Relaxed structures: ZrSnPtS6

Biaxial strain was applied to ZrSnPtS6 in the (0001) plane. Positive strain is tensile. The atoms and the rest of the lattice relaxed, so that the only stress is the imposed one.

ZrSnPtS6 (P3m1), relaxed in HSE06+D3 (VASP):
{"group": "P3m1", "cell": {"a": 3.605, "c": 17.299}, "sites": [["Pt", "1a", 0, 0, 0.3342], ["S", "1b", "1/3", "2/3", 0.0932], ["S", "1b", "1/3", "2/3", 0.4018], ["S", "1b", "1/3", "2/3", 0.742], ["S", "1c", "2/3", "1/3", 0.2665], ["S", "1c", "2/3", "1/3", 0.5728], ["S", "1c", "2/3", "1/3", 0.9237], ["Sn", "1a", 0, 0, 0.0084], ["Zr", "1a", 0, 0, 0.6574]]}

ZrSnPtS6 (P3m1), -0.5% biaxial strain in the (0001) plane, relaxed in HSE06+D3 (VASP):
{"group": "P3m1", "cell": {"a": 3.587, "c": 17.375}, "sites": [["Pt", "1a", 0, 0, 0.3344], ["S", "1b", "1/3", "2/3", 0.0928], ["S", "1b", "1/3", "2/3", 0.4023], ["S", "1b", "1/3", "2/3", 0.7423], ["S", "1c", "2/3", "1/3", 0.2664], ["S", "1c", "2/3", "1/3", 0.5729], ["S", "1c", "2/3", "1/3", 0.9233], ["Sn", "1a", 0, 0, 0.008], ["Zr", "1a", 0, 0, 0.6576]]}

ZrSnPtS6 (P3m1), -0.5% biaxial strain in the (0001) plane, relaxed in rev-vdW-DF2 (Quantum ESPRESSO):
{"group": "P3m1", "cell": {"a": 3.616, "c": 16.792}, "sites": [["Pt", "1a", 0, 0, 0.3339], ["S", "1b", "1/3", "2/3", 0.098], ["S", "1b", "1/3", "2/3", 0.4057], ["S", "1b", "1/3", "2/3", 0.7462], ["S", "1c", "2/3", "1/3", 0.2621], ["S", "1c", "2/3", "1/3", 0.5693], ["S", "1c", "2/3", "1/3", 0.9186], ["Sn", "1a", 0, 0, 0.0083], ["Zr", "1a", 0, 0, 0.6578]]}

ZrSnPtS6 (P3m1), -0.5% biaxial strain in the (0001) plane, relaxed in r2SCAN+D3(BJ) (VASP):
{"group": "P3m1", "cell": {"a": 3.601, "c": 17.004}, "sites": [["Pt", "1a", 0, 0, 0.3344], ["S", "1b", "1/3", "2/3", 0.0945], ["S", "1b", "1/3", "2/3", 0.4048], ["S", "1b", "1/3", "2/3", 0.745], ["S", "1c", "2/3", "1/3", 0.264], ["S", "1c", "2/3", "1/3", 0.5716], ["S", "1c", "2/3", "1/3", 0.9202], ["Sn", "1a", 0, 0, 0.0073], ["Zr", "1a", 0, 0, 0.6583]]}

ZrSnPtS6 (P3m1), +0.5% biaxial strain in the (0001) plane, relaxed in HSE06+D3 (VASP):
{"group": "P3m1", "cell": {"a": 3.623, "c": 17.234}, "sites": [["Pt", "1a", 0, 0, 0.3339], ["S", "1b", "1/3", "2/3", 0.0936], ["S", "1b", "1/3", "2/3", 0.4013], ["S", "1b", "1/3", "2/3", 0.7416], ["S", "1c", "2/3", "1/3", 0.2665], ["S", "1c", "2/3", "1/3", 0.5727], ["S", "1c", "2/3", "1/3", 0.9243], ["Sn", "1a", 0, 0, 0.0089], ["Zr", "1a", 0, 0, 0.6572]]}

ZrSnPtS6 (P3m1), +0.5% biaxial strain in the (0001) plane, relaxed in rev-vdW-DF2 (Quantum ESPRESSO):
{"group": "P3m1", "cell": {"a": 3.652, "c": 16.63}, "sites": [["Pt", "1a", 0, 0, 0.333], ["S", "1b", "1/3", "2/3", 0.0993], ["S", "1b", "1/3", "2/3", 0.4044], ["S", "1b", "1/3", "2/3", 0.7457], ["S", "1c", "2/3", "1/3", 0.2618], ["S", "1c", "2/3", "1/3", 0.5692], ["S", "1c", "2/3", "1/3", 0.9196], ["Sn", "1a", 0, 0, 0.0094], ["Zr", "1a", 0, 0, 0.6576]]}

ZrSnPtS6 (P3m1), +0.5% biaxial strain in the (0001) plane, relaxed in r2SCAN+D3(BJ) (VASP):
{"group": "P3m1", "cell": {"a": 3.637, "c": 16.853}, "sites": [["Pt", "1a", 0, 0, 0.3338], ["S", "1b", "1/3", "2/3", 0.0953], ["S", "1b", "1/3", "2/3", 0.4037], ["S", "1b", "1/3", "2/3", 0.7445], ["S", "1c", "2/3", "1/3", 0.264], ["S", "1c", "2/3", "1/3", 0.5715], ["S", "1c", "2/3", "1/3", 0.921], ["Sn", "1a", 0, 0, 0.0081], ["Zr", "1a", 0, 0, 0.658]]}

ZrSnPtS6 (P3m1), +1% biaxial strain in the (0001) plane, relaxed in HSE06+D3 (VASP):
{"group": "P3m1", "cell": {"a": 3.641, "c": 17.164}, "sites": [["Pt", "1a", 0, 0, 0.3337], ["S", "1b", "1/3", "2/3", 0.094], ["S", "1b", "1/3", "2/3", 0.4007], ["S", "1b", "1/3", "2/3", 0.7413], ["S", "1c", "2/3", "1/3", 0.2666], ["S", "1c", "2/3", "1/3", 0.5727], ["S", "1c", "2/3", "1/3", 0.9248], ["Sn", "1a", 0, 0, 0.0093], ["Zr", "1a", 0, 0, 0.657]]}

ZrSnPtS6 (P3m1), +1% biaxial strain in the (0001) plane, relaxed in rev-vdW-DF2 (Quantum ESPRESSO):
{"group": "P3m1", "cell": {"a": 3.671, "c": 16.543}, "sites": [["Pt", "1a", 0, 0, 0.3324], ["S", "1b", "1/3", "2/3", 0.1001], ["S", "1b", "1/3", "2/3", 0.4036], ["S", "1b", "1/3", "2/3", 0.7455], ["S", "1c", "2/3", "1/3", 0.2614], ["S", "1c", "2/3", "1/3", 0.5691], ["S", "1c", "2/3", "1/3", 0.9203], ["Sn", "1a", 0, 0, 0.0101], ["Zr", "1a", 0, 0, 0.6574]]}

ZrSnPtS6 (P3m1), +1% biaxial strain in the (0001) plane, relaxed in r2SCAN+D3(BJ) (VASP):
{"group": "P3m1", "cell": {"a": 3.655, "c": 16.775}, "sites": [["Pt", "1a", 0, 0, 0.3335], ["S", "1b", "1/3", "2/3", 0.0959], ["S", "1b", "1/3", "2/3", 0.4032], ["S", "1b", "1/3", "2/3", 0.7442], ["S", "1c", "2/3", "1/3", 0.2639], ["S", "1c", "2/3", "1/3", 0.5715], ["S", "1c", "2/3", "1/3", 0.9214], ["Sn", "1a", 0, 0, 0.0086], ["Zr", "1a", 0, 0, 0.6579]]}

ZrSnPtS6 (P3m1), +1% biaxial strain in the (0001) plane, other dimensions held, relaxed in HSE06+D3 (VASP):
{"group": "P3m1", "cell": {"a": 3.641, "c": 17.306}, "sites": [["Pt", "1a", 0, 0, 0.3337], ["S", "1b", "1/3", "2/3", 0.0935], ["S", "1b", "1/3", "2/3", 0.4003], ["S", "1b", "1/3", "2/3", 0.7404], ["S", "1c", "2/3", "1/3", 0.2671], ["S", "1c", "2/3", "1/3", 0.5731], ["S", "1c", "2/3", "1/3", 0.9256], ["Sn", "1a", 0, 0, 0.0095], ["Zr", "1a", 0, 0, 0.6568]]}

ZrSnPtS6 (P3m1), +1% biaxial strain in the (0001) plane, other dimensions held, relaxed in rev-vdW-DF2 (Quantum ESPRESSO):
{"group": "P3m1", "cell": {"a": 3.671, "c": 16.713}, "sites": [["Pt", "1a", 0, 0, 0.3328], ["S", "1b", "1/3", "2/3", 0.0989], ["S", "1b", "1/3", "2/3", 0.4034], ["S", "1b", "1/3", "2/3", 0.7447], ["S", "1c", "2/3", "1/3", 0.2624], ["S", "1c", "2/3", "1/3", 0.5699], ["S", "1c", "2/3", "1/3", 0.9207], ["Sn", "1a", 0, 0, 0.0098], ["Zr", "1a", 0, 0, 0.6574]]}

ZrSnPtS6 (P3m1), +1% biaxial strain in the (0001) plane, other dimensions held, relaxed in r2SCAN+D3(BJ) (VASP):
{"group": "P3m1", "cell": {"a": 3.655, "c": 16.924}, "sites": [["Pt", "1a", 0, 0, 0.3338], ["S", "1b", "1/3", "2/3", 0.0948], ["S", "1b", "1/3", "2/3", 0.4029], ["S", "1b", "1/3", "2/3", 0.7436], ["S", "1c", "2/3", "1/3", 0.2647], ["S", "1c", "2/3", "1/3", 0.5722], ["S", "1c", "2/3", "1/3", 0.9218], ["Sn", "1a", 0, 0, 0.0083], ["Zr", "1a", 0, 0, 0.6579]]}
